Relaxed structures: Cu2CdSnSe4

In Cu2CdSnSe4, one Sn atom in 4 was replaced by Al, Ge or Bi. All runs used one cell of 32 atoms, in which the atoms and the lattice relaxed.

Al substituting for Sn in Cu2CdSnSe4 (I-42m), 1 in 4, relaxed in r2SCAN:
{"group": "I-4m2", "cell": {"a": 8.207, "c": 22.911}, "sites": [["Al", "2b", 0, 0, 0.5], ["Cd", "4e", 0, 0, 0.2485], ["Cd", "4f", 0, 0.5, 0.5024], ["Cu", "16j", 0.245, 0.2481, 0.6228], ["Se", "8i", 0, 0.2313, 0.5649], ["Se", "8i", 0, 0.2452, 0.0702], ["Se", "8i", 0, 0.2542, 0.3203], ["Se", "8i", 0, 0.2574, 0.8215], ["Sn", "2a", 0, 0, 0], ["Sn", "2c", 0, 0.5, 0.25], ["Sn", "2d", 0, 0.5, 0.75]]}

Al substituting for Sn in Cu2CdSnSe4 (I-42m), 1 in 4, relaxed in PBEsol:
{"group": "I-4m2", "cell": {"a": 8.137, "c": 22.789}, "sites": [["Al", "2b", 0, 0, 0.5], ["Cd", "4e", 0, 0, 0.2485], ["Cd", "4f", 0, 0.5, 0.5019], ["Cu", "16j", 0.2453, 0.2484, 0.623], ["Se", "8i", 0, 0.2331, 0.5657], ["Se", "8i", 0, 0.2473, 0.0712], ["Se", "8i", 0, 0.2521, 0.3213], ["Se", "8i", 0, 0.2552, 0.8224], ["Sn", "2a", 0, 0, 0], ["Sn", "2c", 0, 0.5, 0.25], ["Sn", "2d", 0, 0.5, 0.75]]}

Al substituting for Sn in Cu2CdSnSe4 (I-42m), 1 in 4, relaxed in r2SCAN+D3(BJ)-ATM:
{"group": "I-4m2", "cell": {"a": 8.173, "c": 22.807}, "sites": [["Al", "2b", 0, 0, 0.5], ["Cd", "4e", 0, 0, 0.2484], ["Cd", "4f", 0, 0.5, 0.5023], ["Cu", "16j", 0.2449, 0.2481, 0.6228], ["Se", "8i", 0, 0.2314, 0.565], ["Se", "8i", 0, 0.2454, 0.0703], ["Se", "8i", 0, 0.2539, 0.3204], ["Se", "8i", 0, 0.2572, 0.8217], ["Sn", "2a", 0, 0, 0], ["Sn", "2c", 0, 0.5, 0.25], ["Sn", "2d", 0, 0.5, 0.75]]}

Ge substituting for Sn in Cu2CdSnSe4 (I-42m), 1 in 4, relaxed in r2SCAN:
{"group": "I-4m2", "cell": {"a": 8.253, "c": 22.73}, "sites": [["Cd", "4e", 0, 0, 0.2466], ["Cd", "4f", 0, 0.5, 0.5003], ["Cu", "16j", 0.2459, 0.2468, 0.6233], ["Ge", "2b", 0, 0, 0.5], ["Se", "8i", 0, 0.2313, 0.5658], ["Se", "8i", 0, 0.2445, 0.0704], ["Se", "8i", 0, 0.2529, 0.3194], ["Se", "8i", 0, 0.2597, 0.8227], ["Sn", "2a", 0, 0, 0], ["Sn", "2c", 0, 0.5, 0.25], ["Sn", "2d", 0, 0.5, 0.75]]}

Ge substituting for Sn in Cu2CdSnSe4 (I-42m), 1 in 4, relaxed in PBEsol:
{"group": "I-4m2", "cell": {"a": 8.19, "c": 22.571}, "sites": [["Cd", "4e", 0, 0, 0.2467], ["Cd", "4f", 0, 0.5, 0.5004], ["Cu", "16j", 0.2461, 0.247, 0.6234], ["Ge", "2b", 0, 0, 0.5], ["Se", "8i", 0, 0.2334, 0.5668], ["Se", "8i", 0, 0.2464, 0.0713], ["Se", "8i", 0, 0.2509, 0.3203], ["Se", "8i", 0, 0.2578, 0.8236], ["Sn", "2a", 0, 0, 0], ["Sn", "2c", 0, 0.5, 0.25], ["Sn", "2d", 0, 0.5, 0.75]]}

Ge substituting for Sn in Cu2CdSnSe4 (I-42m), 1 in 4, relaxed in r2SCAN+D3(BJ)-ATM:
{"group": "I-4m2", "cell": {"a": 8.218, "c": 22.621}, "sites": [["Cd", "4e", 0, 0, 0.2464], ["Cd", "4f", 0, 0.5, 0.5004], ["Cu", "16j", 0.2458, 0.2467, 0.6233], ["Ge", "2b", 0, 0, 0.5], ["Se", "8i", 0, 0.2314, 0.5659], ["Se", "8i", 0, 0.2447, 0.0705], ["Se", "8i", 0, 0.2526, 0.3194], ["Se", "8i", 0, 0.2598, 0.8229], ["Sn", "2a", 0, 0, 0], ["Sn", "2c", 0, 0.5, 0.25], ["Sn", "2d", 0, 0.5, 0.75]]}

Bi substituting for Sn in Cu2CdSnSe4 (I-42m), 1 in 4, relaxed in r2SCAN:
{"group": "I-4m2", "cell": {"a": 8.303, "c": 23.098}, "sites": [["Bi", "2b", 0, 0, 0.5], ["Cd", "4e", 0, 0, 0.2541], ["Cd", "4f", 0, 0.5, 0.5007], ["Cu", "16j", 0.2463, 0.2483, 0.874], ["Se", "8i", 0, 0.2441, 0.0698], ["Se", "8i", 0, 0.2509, 0.8174], ["Se", "8i", 0, 0.2583, 0.5754], ["Se", "8i", 0, 0.2595, 0.3213], ["Sn", "2a", 0, 0, 0], ["Sn", "2c", 0, 0.5, 0.25], ["Sn", "2d", 0, 0.5, 0.75]]}

Bi substituting for Sn in Cu2CdSnSe4 (I-42m), 1 in 4, relaxed in PBEsol:
{"group": "I-4m2", "cell": {"a": 8.235, "c": 22.929}, "sites": [["Bi", "2b", 0, 0, 0.5], ["Cd", "4e", 0, 0, 0.2536], ["Cd", "4f", 0, 0.5, 0.5004], ["Cu", "16j", 0.247, 0.2479, 0.874], ["Se", "8i", 0, 0.2463, 0.0709], ["Se", "8i", 0, 0.2493, 0.8186], ["Se", "8i", 0, 0.257, 0.3221], ["Se", "8i", 0, 0.2598, 0.5758], ["Sn", "2a", 0, 0, 0], ["Sn", "2c", 0, 0.5, 0.25], ["Sn", "2d", 0, 0.5, 0.75]]}

Bi substituting for Sn in Cu2CdSnSe4 (I-42m), 1 in 4, relaxed in r2SCAN+D3(BJ)-ATM:
{"group": "I-4m2", "cell": {"a": 8.269, "c": 22.984}, "sites": [["Bi", "2b", 0, 0, 0.5], ["Cd", "4e", 0, 0, 0.2544], ["Cd", "4f", 0, 0.5, 0.5007], ["Cu", "16j", 0.2461, 0.248, 0.874], ["Se", "8i", 0, 0.2443, 0.0699], ["Se", "8i", 0, 0.2505, 0.8174], ["Se", "8i", 0, 0.2586, 0.5755], ["Se", "8i", 0, 0.2596, 0.3215], ["Sn", "2a", 0, 0, 0], ["Sn", "2c", 0, 0.5, 0.25], ["Sn", "2d", 0, 0.5, 0.75]]}
